Relaxed structures: HgN2

Hydrostatic pressure was applied to HgN2. The atoms and the lattice relaxed at each pressure.

HgN2 (C2/m), relaxed in PBEsol (our DFT code):
{"group": "C2/m", "cell": {"a": 3.405, "b": 5.774, "c": 7.829, "beta": 94.88}, "sites": [["Hg", "2a", 0, 0, 0], ["N", "4i", 0.0314, 0.5, 0.4322]]}

HgN2 (C2/m), at 0.5 GPa, relaxed in PBEsol (our DFT code):
{"group": "C2/m", "cell": {"a": 3.353, "b": 5.574, "c": 7.261, "beta": 94.9}, "sites": [["Hg", "2a", 0, 0, 0], ["N", "4i", 0.031, 0.5, 0.4267]]}

HgN2 (C2/m), at 1 GPa, relaxed in PBEsol (our DFT code):
{"group": "C2/m", "cell": {"a": 3.324, "b": 5.424, "c": 6.982, "beta": 94.94}, "sites": [["Hg", "2a", 0, 0, 0], ["N", "4i", 0.0305, 0.5, 0.4236]]}

HgN2 (C2/m), at 1 GPa, relaxed in LDA (CP2K) (doubtful: this method may have relaxed the cell to another structure than the given one):
{"group": "C2/m", "cell": {"a": 3.247, "b": 4.906, "c": 6.451, "beta": 91.37}, "sites": [["Hg", "2a", 0, 0, 0], ["N", "4i", 0.0155, 0.5, 0.4139]]}

HgN2 (C2/m), at 2 GPa, relaxed in PBEsol (our DFT code) (doubtful: the cells may differ in a second way, such as a distortion that only some of them made, so their differences needn't come from the stated change):
{"group": "C2/m", "cell": {"a": 3.342, "b": 4.98, "c": 6.645, "beta": 90.06}, "sites": [["Hg", "2a", 0, 0, 0], ["N", "4i", 0, 0.5, 0.5831]]}
